Relaxed structures: InAlSe3

One point defect at a time was put into InAlSe3: Se-on-Al antisite; In-on-Al antisite. The perfect cell has 30 atoms. Its lattice was held, and the atoms relaxed.

InAlSe3 (started in Cmc21), relaxed in rVV10:
{"group": "Cc", "cell": {"a": 4.003, "b": 20.399, "c": 6.547, "beta": 90.02}, "sites": [["Al", "4a", 0.0001, 0.385, 0.4366], ["In", "4a", 0.5, 0.3362, 0.9961], ["Se", "4a", 0.5, 0.4391, 0.2948], ["Se", "4a", 0.5, 0.0988, 0.2992], ["Se", "4a", 0.5, 0.2204, 0.7536]]}

A neutral Se-on-Al antisite in InAlSe3 (Cmc21), 30-atom cell, spin-polarized, relaxed in r2SCAN+D3(BJ):
30
Lattice="3.9256 0 -6.4312 7.8512 0 6.4312 -5.8884 -10.1434 0" pbc="T T T"
Al -0.022 -7.682 -5.959
Se -1.973 -8.819 -5.068
Se -0.076 -5.596 -4.733
In 1.921 -6.797 -3.169
In -1.932 -6.808 -3.11
Al 1.968 -2.399 -2.868
Al 5.825 -2.335 -2.855
Se 7.794 -1.266 -2.031
Se 0.026 -8.146 -1.856
Se 3.867 -1.266 -1.923
Se 3.897 -8.034 -1.846
Se 1.937 -4.478 -1.637
Se 5.854 -4.455 -1.645
Se -1.975 -4.86 -1.168
In 7.906 -3.259 -0.196
In 3.925 -3.352 -0.006
In -0.037 -3.461 0.051
Al 0.003 -7.746 0.464
Al 3.937 -7.687 0.482
Se 5.966 -1.806 1.026
Se 1.924 -2.065 1.215
Se 9.824 -2.029 1.242
Se -1.985 -8.806 1.354
Se 1.987 -8.804 1.383
Se 0.044 -5.663 1.701
Se 3.953 -5.565 1.669
Se 6.237 -2.754 3.21
In 1.952 -6.8 3.301
Se 7.757 -1.331 4.376
Se 3.898 -8.08 4.567

A neutral Se-on-Al antisite in InAlSe3 (Cmc21), 30-atom cell, spin-polarized, relaxed in rVV10:
30
Lattice="4.0043 0 -6.5475 8.0047 0 6.5451 -6.0045 -10.1995 0.0012" pbc="T T T"
Al -0.025 -7.776 -6.07
Se -2.013 -8.94 -5.171
Se -0.078 -5.651 -4.831
In -1.969 -6.879 -3.166
In 1.952 -6.858 -3.218
Al 2.016 -2.356 -2.927
Al 5.932 -2.293 -2.91
Se 7.902 -1.168 -2.063
Se 3.943 -1.21 -1.961
Se 0.024 -8.267 -1.889
Se 3.966 -8.158 -1.883
Se 1.976 -4.477 -1.684
Se 5.979 -4.455 -1.694
Se -2.018 -4.865 -1.188
In 8.061 -3.204 -0.205
In 4.008 -3.366 0.006
In -0.021 -3.447 0.071
Al 0.004 -7.849 0.469
Al 4.009 -7.786 0.48
Se 6.071 -1.776 1.058
Se 1.976 -2.011 1.239
Se 10.032 -1.963 1.257
Se -2.026 -8.922 1.377
Se 2.025 -8.925 1.406
Se 0.043 -5.726 1.714
Se 4.025 -5.634 1.689
Se 6.368 -2.716 3.311
In 1.98 -6.87 3.376
Se 7.954 -1.247 4.46
Se 3.97 -8.197 4.65

A neutral In-on-Al antisite in InAlSe3 (Cmc21), 30-atom cell, relaxed in r2SCAN+D3(BJ):
30
Lattice="3.9256 0 -6.4312 7.8512 0 6.4312 -5.8884 -10.1434 0" pbc="T T T"
Se -1.961 -8.863 -5.091
Se 1.935 -2.077 -5.146
Se -0.018 -5.648 -4.814
In -1.962 -6.814 -3.185
In 1.97 -6.809 -3.199
Al 1.979 -2.372 -2.809
Al 5.873 -2.377 -2.801
Se 0.007 -8.082 -1.917
Se 3.928 -8.084 -1.913
Se 3.919 -1.292 -1.923
Se 7.73 -1.221 -1.82
Se 5.89 -4.518 -1.662
Se 1.943 -4.503 -1.645
In 3.908 -3.398 -0.043
In 7.851 -3.382 -0.02
In 0.009 -3.331 0.042
Al -3.936 -7.76 0.428
Al 0.001 -7.77 0.417
Al 3.934 -7.774 0.424
Se 5.873 -2.003 1.077
Se 1.965 -8.853 1.336
Se -1.967 -8.847 1.328
Se 1.995 -2.097 1.295
Se 0.004 -5.658 1.598
Se 3.94 -5.653 1.59
In 1.958 -6.802 3.222
In 5.896 -2.309 3.566
Se 3.918 -8.066 4.521
Se 7.986 -1.225 4.646
Se 5.906 -4.566 4.901

A neutral In-on-Al antisite in InAlSe3 (Cmc21), 30-atom cell, relaxed in rVV10:
30
Lattice="4.0043 0 -6.5475 8.0047 0 6.5451 -6.0045 -10.1995 0.0012" pbc="T T T"
Se -1.998 -8.969 -5.185
Se -0.018 -5.701 -4.902
In -2 -6.879 -3.22
In 2.013 -6.873 -3.238
Al 2.021 -2.341 -2.868
Al 5.988 -2.348 -2.862
Se 3.997 -1.245 -1.967
Se 0.008 -8.2 -1.95
Se 4.007 -8.205 -1.945
Se 7.872 -1.167 -1.856
Se 1.976 -4.506 -1.683
Se 6.008 -4.524 -1.703
In 3.983 -3.405 -0.031
In 8.008 -3.385 -0.006
In 0.009 -3.313 0.064
Al 0.001 -7.851 0.419
Al 4.012 -7.859 0.426
Al -4.014 -7.844 0.433
Se 5.988 -1.948 1.079
Se -2.004 -8.951 1.349
Se 2.039 -2.033 1.316
Se 9.974 -2.011 1.303
Se 2.002 -8.956 1.357
Se 0.004 -5.707 1.621
Se 4.018 -5.706 1.614
In 1.993 -6.866 3.297
In 6.008 -2.272 3.621
Se 3.994 -8.182 4.604
Se 8.151 -1.17 4.721
Se 6.026 -4.575 4.989
